Crystal record: C6H8In2O4 (P-1)

This crystal was derived from C6H8B2O4 (P-1) by replacing B by In.

Method
We optimised the atoms and lattice with plane-wave rVV10 in our DFT code, keeping the symmetry. We then ran the hybrid HSE06+D3(BJ) (our DFT code) on the result. For comparison we relaxed it with the machine-learned potential SevenNet-l3i5+D3(BJ).

Computing times, on virtual CPUs of a shared AMD EPYC server
Method | k-points | One run
rVV10 (our DFT code) | 4×4×3 | 40 s on 1 CPU
TM (VASP) | 4×4×3 | not given
r2SCAN+D3(BJ) (our DFT code) | 4×4×3 | 24 s on 1 CPU
DD-r2SCANH (VASP) | 2×2×2 | not given
HSE06+D3(BJ) (our DFT code) | 3×3×2 | 58 s on 1 CPU
HSE06+BSE (VASP) | 6×6×4 | not given
SevenNet-l3i5+D3(BJ) | n/a | 2.5 s on 1 CPU
One run is the wall time to compute the 20-atom cell from scratch, at fixed geometry with those k-points, plus any analysis of its bands, orbitals and charges, which differs between methods. One run of DD-r2SCANH (VASP) leaves out the run for its permittivity. Semilocal runs correct the energies, forces and stresses of HSE06+D3(BJ) (our DFT code) for a coarse k-mesh, and a single run's time leaves them out. The time of a method with +BSE in its name includes its semilocal bands and screening, but not the run whose gap it borrows.

An atom moved by 0.9 Å as the cell relaxed, so its bonds may not be those that it was built with. The cell's proportions changed by 43% as it relaxed. The formation energy's elemental references include diamond-cubic C. The HSE06+D3(BJ) k-mesh is coarse, which can put its gap about 0.05 eV off.

Structure
data_C6H8In2O4
_symmetry_space_group_name_H-M 'P-1'
_symmetry_Int_Tables_number 2
_cell_length_a 5.219
_cell_length_b 5.408
_cell_length_c 8.193
_cell_angle_alpha 98.31
_cell_angle_beta 101.05
_cell_angle_gamma 103.59
loop_
_atom_site_label
_atom_site_fract_x
_atom_site_fract_y
_atom_site_fract_z
H1 0.0725 0.7966 0.6023
H2 0.2867 0.1408 0.5638
H3 0.1482 0.7365 0.3004
H4 0.2006 0.1496 0.895
In1 0.4959 0.3495 0.3053
C1 0.203 0.4353 0.1136
C2 0.0858 0.6316 0.1684
C3 0.1159 0.3035 0.944
O1 0.7382 0.1043 0.3395
O2 0.2789 0.2974 0.5103

Stability
At 0 K, rVV10 finds no imaginary vibration at the zone centre.

Properties
Property | Method and value
Band gap (eV) | rVV10 gives 3.01, HSE06+D3(BJ) gives 4.12
Formation energy (eV/atom) | rVV10 gives −0.532, SevenNet-l3i5+D3(BJ) gives −0.512
Volume per atom (Å³) | rVV10 gives 10.81, SevenNet-l3i5+D3(BJ) gives 10.67
Bulk modulus (GPa) | rVV10 gives 26

In rVV10 the gap is indirect; the valence edge is mainly C p. The hybrid DD-r2SCANH in the program VASP disagrees on the band gap, giving 5.38 eV. Excitons were added by the Bethe-Salpeter equation (HSE06+BSE, in VASP), on PBEsol bands moved rigidly to the gap of HSE06+D3(BJ). In tests, such excitons' binding energies lay up to 35% above those of published calculations. The ions are held still. In a polar crystal their screening weakens the real binding, at times severalfold if it is well under 1 eV. The equation's k-mesh and limited bands can put its refractive index 5% off, or 10% near the absorption edge. HSE06's gap is often 1 to 3 eV too narrow in a wide-gap crystal, and about 1 eV in a thin film, which puts the excitons too low by as much, and an index up to 15% too high. In HSE06+BSE, the lowest direct exciton's binding energy is 1.11 eV, the lowest bright exciton's energy is 3.44 eV and the mean refractive index at 589 nm is 2.07. The binding energy counts from the smallest direct gap, and that exciton is bright.